Relaxed structures: Ba4IrO6

In Ba4IrO6, one Ba atom in 16 (8-fold site) was replaced by K, Rb or Cs. All runs used one cell of 44 atoms, in which the atoms and the lattice relaxed.

K substituting for Ba (8-fold site) in Ba4IrO6 (R-3c), 1 in 16, spin-polarized, relaxed in r2SCAN:
{"group": "C2", "cell": {"a": 17.731, "b": 10.261, "c": 10.306, "beta": 125.13}, "sites": [["Ba", "2a", 0, 0.3871, 0], ["Ba", "2b", 0, 0.2466, 0.5], ["Ba", "2b", 0, 0.8821, 0.5], ["Ba", "4c", 0.065, 0.561, 0.747], ["Ba", "4c", 0.066, 0.0573, 0.2428], ["Ba", "4c", 0.183, 0.1923, 0.0032], ["Ba", "4c", 0.1837, 0.6886, 0.5048], ["Ba", "4c", 0.2469, 0.8686, 0.2464], ["Ba", "4c", 0.2495, 0.5064, 0.2519], ["Ir", "4c", 0.125, 0.876, 0.8738], ["Ir", "4c", 0.1261, 0.3723, 0.3777], ["K", "2a", 0, 0.7457, 0], ["O", "4c", 0.0059, 0.8124, 0.264], ["O", "4c", 0.0078, 0.3112, 0.7638], ["O", "4c", 0.0904, 0.0419, 0.7389], ["O", "4c", 0.0927, 0.5371, 0.2477], ["O", "4c", 0.0964, 0.978, 0.0146], ["O", "4c", 0.097, 0.4719, 0.5251], ["O", "4c", 0.1539, 0.2752, 0.228], ["O", "4c", 0.1548, 0.7783, 0.7306], ["O", "4c", 0.1613, 0.2057, 0.5128], ["O", "4c", 0.1628, 0.7107, 0.0069], ["O", "4c", 0.2397, 0.9343, 0.4836], ["O", "4c", 0.2424, 0.4401, 0.9886]]}

K substituting for Ba (8-fold site) in Ba4IrO6 (R-3c), 1 in 16, spin-polarized, relaxed in PBEsol:
{"group": "C2", "cell": {"a": 17.546, "b": 10.131, "c": 10.217, "beta": 125.18}, "sites": [["Ba", "2a", 0, 0.3839, 0], ["Ba", "2b", 0, 0.243, 0.5], ["Ba", "2b", 0, 0.8792, 0.5], ["Ba", "4c", 0.0659, 0.0546, 0.2455], ["Ba", "4c", 0.066, 0.5605, 0.7512], ["Ba", "4c", 0.1825, 0.1935, 0.0003], ["Ba", "4c", 0.1826, 0.6908, 0.5007], ["Ba", "4c", 0.247, 0.8716, 0.2464], ["Ba", "4c", 0.2498, 0.5091, 0.2511], ["Ir", "4c", 0.1255, 0.8763, 0.8739], ["Ir", "4c", 0.1259, 0.372, 0.3775], ["K", "2a", 0, 0.7442, 0], ["O", "4c", 0.0081, 0.8085, 0.2675], ["O", "4c", 0.0095, 0.3077, 0.7663], ["O", "4c", 0.0896, 0.0426, 0.7354], ["O", "4c", 0.0924, 0.5372, 0.2447], ["O", "4c", 0.0957, 0.4702, 0.5194], ["O", "4c", 0.0964, 0.9787, 0.0132], ["O", "4c", 0.1547, 0.276, 0.2331], ["O", "4c", 0.156, 0.7783, 0.7331], ["O", "4c", 0.1614, 0.2054, 0.5151], ["O", "4c", 0.164, 0.7104, 0.0109], ["O", "4c", 0.2387, 0.9381, 0.4823], ["O", "4c", 0.2397, 0.4435, 0.9847]]}

Rb substituting for Ba (8-fold site) in Ba4IrO6 (R-3c), 1 in 16, spin-polarized, relaxed in r2SCAN:
{"group": "C2", "cell": {"a": 17.805, "b": 10.268, "c": 10.348, "beta": 125.43}, "sites": [["Ba", "2a", 0, 0.3846, 0], ["Ba", "2b", 0, 0.2464, 0.5], ["Ba", "2b", 0, 0.8833, 0.5], ["Ba", "4c", 0.0655, 0.561, 0.7468], ["Ba", "4c", 0.0659, 0.0571, 0.2436], ["Ba", "4c", 0.1826, 0.193, 0.0024], ["Ba", "4c", 0.1838, 0.6884, 0.505], ["Ba", "4c", 0.2469, 0.8692, 0.2457], ["Ba", "4c", 0.2499, 0.5061, 0.2535], ["Ir", "4c", 0.1261, 0.8772, 0.8729], ["Ir", "4c", 0.1263, 0.3716, 0.3786], ["O", "4c", 0.0046, 0.8127, 0.2663], ["O", "4c", 0.0079, 0.311, 0.7638], ["O", "4c", 0.0911, 0.0429, 0.7385], ["O", "4c", 0.0931, 0.5355, 0.2485], ["O", "4c", 0.097, 0.4713, 0.5247], ["O", "4c", 0.0973, 0.9797, 0.0131], ["O", "4c", 0.1538, 0.2748, 0.2301], ["O", "4c", 0.1556, 0.7795, 0.7301], ["O", "4c", 0.1614, 0.205, 0.514], ["O", "4c", 0.1653, 0.7119, 0.0055], ["O", "4c", 0.2391, 0.9335, 0.4818], ["O", "4c", 0.2416, 0.4416, 0.9883], ["Rb", "2a", 0, 0.7399, 0]]}

Rb substituting for Ba (8-fold site) in Ba4IrO6 (R-3c), 1 in 16, spin-polarized, relaxed in PBEsol:
{"group": "C2", "cell": {"a": 17.613, "b": 10.137, "c": 10.259, "beta": 125.46}, "sites": [["Ba", "2a", 0, 0.382, 0], ["Ba", "2b", 0, 0.2433, 0.5], ["Ba", "2b", 0, 0.8807, 0.5], ["Ba", "4c", 0.0658, 0.0545, 0.2464], ["Ba", "4c", 0.0663, 0.5606, 0.7505], ["Ba", "4c", 0.1822, 0.194, 0.9998], ["Ba", "4c", 0.1827, 0.6906, 0.5014], ["Ba", "4c", 0.247, 0.872, 0.2457], ["Ba", "4c", 0.2499, 0.0088, 0.7479], ["Ir", "4c", 0.1262, 0.3713, 0.3785], ["Ir", "4c", 0.1265, 0.8772, 0.8731], ["O", "4c", 0.007, 0.809, 0.27], ["O", "4c", 0.0092, 0.3078, 0.7659], ["O", "4c", 0.0903, 0.0437, 0.7353], ["O", "4c", 0.0926, 0.5357, 0.2458], ["O", "4c", 0.0959, 0.4698, 0.5198], ["O", "4c", 0.0971, 0.9799, 0.0116], ["O", "4c", 0.1545, 0.2753, 0.2344], ["O", "4c", 0.1568, 0.7796, 0.7325], ["O", "4c", 0.1616, 0.2048, 0.5161], ["O", "4c", 0.1663, 0.7112, 0.0096], ["O", "4c", 0.2383, 0.9372, 0.4809], ["O", "4c", 0.2391, 0.4444, 0.9844], ["Rb", "2a", 0, 0.7395, 0]]}

Cs substituting for Ba (8-fold site) in Ba4IrO6 (R-3c), 1 in 16, spin-polarized, relaxed in r2SCAN:
{"group": "C2", "cell": {"a": 17.816, "b": 10.283, "c": 10.412, "beta": 125.44}, "sites": [["Ba", "2a", 0, 0.6188, 0], ["Ba", "2b", 0, 0.1145, 0.5], ["Ba", "2b", 0, 0.7537, 0.5], ["Ba", "4c", 0.0659, 0.9434, 0.8867], ["Ba", "4c", 0.0662, 0.4386, 0.3862], ["Ba", "4c", 0.1822, 0.8059, 0.3627], ["Ba", "4c", 0.1836, 0.3123, 0.8615], ["Ba", "4c", 0.2469, 0.1301, 0.2497], ["Ba", "4c", 0.2496, 0.9946, 0.7542], ["Cs", "2a", 0, 0.2641, 0], ["Ir", "4c", 0.1268, 0.63, 0.873], ["Ir", "4c", 0.1278, 0.1209, 0.384], ["O", "4c", 0.0033, 0.1867, 0.7368], ["O", "4c", 0.0071, 0.6894, 0.2517], ["O", "4c", 0.0923, 0.9553, 0.4465], ["O", "4c", 0.0942, 0.4679, 0.9373], ["O", "4c", 0.097, 0.5299, 0.6691], ["O", "4c", 0.0985, 0.0178, 0.186], ["O", "4c", 0.1538, 0.7264, 0.0751], ["O", "4c", 0.1567, 0.2185, 0.5844], ["O", "4c", 0.1617, 0.7962, 0.8078], ["O", "4c", 0.1682, 0.2857, 0.3334], ["O", "4c", 0.2386, 0.0687, 0.9976], ["O", "4c", 0.2397, 0.5561, 0.4924]]}

Cs substituting for Ba (8-fold site) in Ba4IrO6 (R-3c), 1 in 16, spin-polarized, relaxed in PBEsol:
{"group": "C2", "cell": {"a": 17.648, "b": 10.152, "c": 10.322, "beta": 125.58}, "sites": [["Ba", "2a", 0, 0.6199, 0], ["Ba", "2b", 0, 0.1175, 0.5], ["Ba", "2b", 0, 0.7563, 0.5], ["Ba", "4c", 0.0659, 0.9451, 0.8832], ["Ba", "4c", 0.0668, 0.4395, 0.3839], ["Ba", "4c", 0.1816, 0.8051, 0.3644], ["Ba", "4c", 0.1829, 0.31, 0.8633], ["Ba", "4c", 0.2467, 0.1276, 0.249], ["Ba", "4c", 0.2496, 0.9917, 0.7529], ["Cs", "2a", 0, 0.2638, 0], ["Ir", "4c", 0.1268, 0.63, 0.8731], ["Ir", "4c", 0.1281, 0.1213, 0.3843], ["O", "4c", 0.0053, 0.1904, 0.7379], ["O", "4c", 0.0089, 0.6923, 0.2524], ["O", "4c", 0.0913, 0.955, 0.4478], ["O", "4c", 0.0933, 0.4669, 0.9379], ["O", "4c", 0.0963, 0.5311, 0.6719], ["O", "4c", 0.098, 0.0183, 0.1875], ["O", "4c", 0.1542, 0.7258, 0.0721], ["O", "4c", 0.1579, 0.2186, 0.5841], ["O", "4c", 0.1621, 0.7964, 0.8062], ["O", "4c", 0.1692, 0.2871, 0.331], ["O", "4c", 0.2373, 0.0647, 0.9962], ["O", "4c", 0.238, 0.5542, 0.4919]]}
